Relaxed structures: Ag2GaAsSe4

In Ag2GaAsSe4, every Ag atom was replaced by Cu or Au. Each began in the structure of Ag2GaAsSe4, and the atoms and the lattice relaxed within its symmetry.

Ag2GaAsSe4 (I-4), unstable to distortion according to a learned potential, relaxed in PBEsol (GPAW):
{"group": "I-4", "cell": {"a": 5.977, "c": 11.572}, "sites": [["Ag", "2a", 0, 0, 0], ["Ag", "2d", 0, 0.5, 0.75], ["As", "2c", 0, 0.5, 0.25], ["Ga", "2b", 0, 0, 0.5], ["Se", "8g", 0.2374, 0.7619, 0.6195]]}

Ag2GaAsSe4 (I-4), unstable to distortion according to a learned potential, relaxed in r2SCAN (VASP):
{"group": "I-4", "cell": {"a": 6.063, "c": 11.519}, "sites": [["Ag", "2a", 0, 0, 0], ["Ag", "2d", 0, 0.5, 0.75], ["As", "2c", 0, 0.5, 0.25], ["Ga", "2b", 0, 0, 0.5], ["Se", "8g", 0.2315, 0.2356, 0.3811]]}

Ag2GaAsSe4 (I-4), unstable to distortion according to a learned potential, relaxed in AM05 (VASP):
{"group": "I-4", "cell": {"a": 5.99, "c": 11.602}, "sites": [["Ag", "2a", 0, 0, 0], ["Ag", "2d", 0, 0.5, 0.75], ["As", "2c", 0, 0.5, 0.25], ["Ga", "2b", 0, 0, 0.5], ["Se", "8g", 0.2363, 0.2366, 0.3809]]}

Ag2GaAsSe4 (I-4), unstable to distortion according to a learned potential, relaxed in LAK (VASP):
{"group": "I-4", "cell": {"a": 6.202, "c": 11.674}, "sites": [["Ag", "2a", 0, 0, 0], ["Ag", "2d", 0, 0.5, 0.75], ["As", "2c", 0, 0.5, 0.25], ["Ga", "2b", 0, 0, 0.5], ["Se", "8g", 0.2247, 0.2361, 0.3806]]}

Ag2GaAsSe4 (I-4), unstable to distortion according to a learned potential, relaxed in SCAN+rVV10 (VASP):
{"group": "I-4", "cell": {"a": 6.015, "c": 11.478}, "sites": [["Ag", "2a", 0, 0, 0], ["Ag", "2d", 0, 0.5, 0.75], ["As", "2c", 0, 0.5, 0.25], ["Ga", "2b", 0, 0, 0.5], ["Se", "8g", 0.2335, 0.2361, 0.3807]]}

Ag2GaAsSe4 (I-4), unstable to distortion according to a learned potential, relaxed in PBEsol+D3 (SIESTA):
{"group": "I-4", "cell": {"a": 5.998, "c": 11.52}, "sites": [["Ag", "2a", 0, 0, 0], ["Ag", "2d", 0, 0.5, 0.75], ["As", "2c", 0, 0.5, 0.25], ["Ga", "2b", 0, 0, 0.5], ["Se", "8g", 0.2361, 0.7627, 0.6188]]}

Cu2GaAsSe4 (I-4), relaxed in PBEsol (GPAW):
{"group": "I-4", "cell": {"a": 5.677, "c": 11.345}, "sites": [["As", "2c", 0, 0.5, 0.25], ["Cu", "2a", 0, 0, 0], ["Cu", "2d", 0, 0.5, 0.75], ["Ga", "2b", 0, 0, 0.5], ["Se", "8g", 0.2279, 0.2642, 0.8808]]}

Cu2GaAsSe4 (I-4), relaxed in r2SCAN (VASP):
{"group": "I-4", "cell": {"a": 5.705, "c": 11.377}, "sites": [["As", "2c", 0, 0.5, 0.25], ["Cu", "2a", 0, 0, 0], ["Cu", "2d", 0, 0.5, 0.75], ["Ga", "2b", 0, 0, 0.5], ["Se", "8g", 0.2312, 0.2662, 0.8815]]}

Cu2GaAsSe4 (I-4), relaxed in PBEsol+D3 (SIESTA):
{"group": "I-4", "cell": {"a": 5.661, "c": 11.428}, "sites": [["As", "2c", 0, 0.5, 0.25], ["Cu", "2a", 0, 0, 0], ["Cu", "2d", 0, 0.5, 0.75], ["Ga", "2b", 0, 0, 0.5], ["Se", "8g", 0.2293, 0.2654, 0.8814]]}

Au2GaAsSe4 (I-4), unstable to distortion according to a learned potential, relaxed in PBEsol (GPAW):
{"group": "I-4", "cell": {"a": 5.926, "c": 11.701}, "sites": [["As", "2c", 0, 0.5, 0.25], ["Au", "2a", 0, 0, 0], ["Au", "2d", 0, 0.5, 0.75], ["Ga", "2b", 0, 0, 0.5], ["Se", "8g", 0.238, 0.7568, 0.6193]]}

Au2GaAsSe4 (I-4), unstable to distortion according to a learned potential, relaxed in r2SCAN (VASP):
{"group": "I-4", "cell": {"a": 5.969, "c": 11.668}, "sites": [["As", "2c", 0, 0.5, 0.25], ["Au", "2a", 0, 0, 0], ["Au", "2d", 0, 0.5, 0.75], ["Ga", "2b", 0, 0, 0.5], ["Se", "8g", 0.236, 0.76, 0.6185]]}

Au2GaAsSe4 (I-4), unstable to distortion according to a learned potential, relaxed in AM05 (VASP):
{"group": "I-4", "cell": {"a": 5.923, "c": 11.699}, "sites": [["As", "2c", 0, 0.5, 0.25], ["Au", "2a", 0, 0, 0], ["Au", "2d", 0, 0.5, 0.75], ["Ga", "2b", 0, 0, 0.5], ["Se", "8g", 0.2371, 0.7561, 0.6189]]}

Au2GaAsSe4 (I-4), unstable to distortion according to a learned potential, relaxed in LAK (VASP):
{"group": "I-4", "cell": {"a": 6.094, "c": 11.831}, "sites": [["As", "2c", 0, 0.5, 0.25], ["Au", "2a", 0, 0, 0], ["Au", "2d", 0, 0.5, 0.75], ["Ga", "2b", 0, 0, 0.5], ["Se", "8g", 0.2341, 0.2366, 0.3809]]}

Au2GaAsSe4 (I-4), unstable to distortion according to a learned potential, relaxed in SCAN+rVV10 (VASP):
{"group": "I-4", "cell": {"a": 5.887, "c": 11.653}, "sites": [["As", "2c", 0, 0.5, 0.25], ["Au", "2a", 0, 0, 0], ["Au", "2d", 0, 0.5, 0.75], ["Ga", "2b", 0, 0, 0.5], ["Se", "8g", 0.2367, 0.7552, 0.6188]]}

Au2GaAsSe4 (I-4), unstable to distortion according to a learned potential, relaxed in PBEsol+D3 (SIESTA):
{"group": "I-4", "cell": {"a": 5.934, "c": 11.68}, "sites": [["As", "2c", 0, 0.5, 0.25], ["Au", "2a", 0, 0, 0], ["Au", "2d", 0, 0.5, 0.75], ["Ga", "2b", 0, 0, 0.5], ["Se", "8g", 0.2367, 0.7591, 0.6187]]}

Au2GaAsSe4 (I-4), held on the lattice of Ag2GaAsSe4, relaxed in HSE06 (VASP):
{"group": "I-4", "cell": {"a": 6.073, "c": 11.551}, "sites": [["As", "2c", 0, 0.5, 0.25], ["Au", "2a", 0, 0, 0], ["Au", "2d", 0, 0.5, 0.75], ["Ga", "2b", 0, 0, 0.5], ["Se", "8g", 0.2363, 0.2371, 0.3804]]}

Au2GaAsSe4 (I-4), held on the lattice of Ag2GaAsSe4, relaxed in PBEsol (GPAW):
{"group": "I-4", "cell": {"a": 5.977, "c": 11.573}, "sites": [["As", "2c", 0, 0.5, 0.25], ["Au", "2a", 0, 0, 0], ["Au", "2d", 0, 0.5, 0.75], ["Ga", "2b", 0, 0, 0.5], ["Se", "8g", 0.2378, 0.7569, 0.6194]]}

Au2GaAsSe4 (I-4), held on the lattice of Ag2GaAsSe4, relaxed in r2SCAN (VASP):
{"group": "I-4", "cell": {"a": 6.064, "c": 11.521}, "sites": [["As", "2c", 0, 0.5, 0.25], ["Au", "2a", 0, 0, 0], ["Au", "2d", 0, 0.5, 0.75], ["Ga", "2b", 0, 0, 0.5], ["Se", "8g", 0.2357, 0.7605, 0.6187]]}

Au2GaAsSe4 (I-4), held on the lattice of Ag2GaAsSe4, relaxed in PBEsol+D3 (SIESTA):
{"group": "I-4", "cell": {"a": 5.996, "c": 11.525}, "sites": [["As", "2c", 0, 0.5, 0.25], ["Au", "2a", 0, 0, 0], ["Au", "2d", 0, 0.5, 0.75], ["Ga", "2b", 0, 0, 0.5], ["Se", "8g", 0.2366, 0.7592, 0.6188]]}
